Crystal record: Zr7TiO4 (P3m1)

Zr7TiO4 was derived from Ti2O (P-3m1) by replacing 87.5% of the Ti by Zr in an ordered pattern.

We optimised the atoms and lattice with plane-wave r2SCAN in VASP, keeping the symmetry. For comparison we relaxed it with PBEsol (VASP) and the machine-learned potential SevenNet-l3i5.

Computing times, on virtual CPUs of a shared Intel Xeon server
Method | k-points | One run
r2SCAN (VASP) | 7×6×6 | not given
r2SCAN (GPAW) | 7×6×6 | 18 min on 8 CPUs
PBEsol (VASP) | 7×6×6 | not given
SevenNet-l3i5 | n/a | under 1 s on 1 CPU
PBEsol+DMFT (w2dynamics) | 6×6×6 | not given
One run is the wall time to compute the 12-atom cell from scratch, at fixed geometry with those k-points, plus any analysis of its bands, orbitals and charges, which differs between methods. DMFT's k-points and times are for primitive cells, which can have fewer atoms, and one run covers its bands and all the iterations of its loop.

The density of states is a broadened average over interpolated bands, and can be 20% or more from the value at the Fermi level itself.

Method | Formation energy (eV/atom) | Volume per atom (Å³) | Bulk modulus (GPa) | Density of states within 0.4 eV of E_F (states/eV per atom)
r2SCAN | −1.934 | 15.62 | n/a | 0.34
PBEsol | −1.853 | 15.28 | n/a | 0.43
SevenNet-l3i5 | −1.746 | 15.43 | 174 | n/a

It has no band gap in r2SCAN, and the states at the Fermi level are mainly Zr d. Dynamical mean-field theory (PBEsol+DMFT in w2dynamics; U = 4.6 eV and J = 0.57 eV on Ti d; a static U of 8 eV on O p) describes the paramagnet at 600 K. Such results depend on U and J, and some true Mott insulators stay metals. The paramagnet is a Fermi liquid. It has a mass enhancement of 1.0 and no large unscreened d moment.

At 0 K, SevenNet-l3i5 finds no imaginary vibration in a supercell of 24 atoms. Its r2SCAN energy of mixing from Ti2O and Zr2O in the P-3m1 structure is +24 meV/atom.

data_Zr7TiO4
_symmetry_space_group_name_H-M 'P3m1'
_symmetry_Int_Tables_number 156
_cell_length_a 6.478
_cell_length_b 6.478
_cell_length_c 5.158
_cell_angle_alpha 90
_cell_angle_beta 90
_cell_angle_gamma 120
loop_
_atom_site_label
_atom_site_fract_x
_atom_site_fract_y
_atom_site_fract_z
O1 0.1761 0.3522 0.9946
O2 0.6667 0.3333 0.9999
Zr1 0 0 0.2502
Zr2 0.0026 0.5013 0.2653
Zr3 0.3306 0.1653 0.7435
Ti1 0.3333 0.6667 0.7395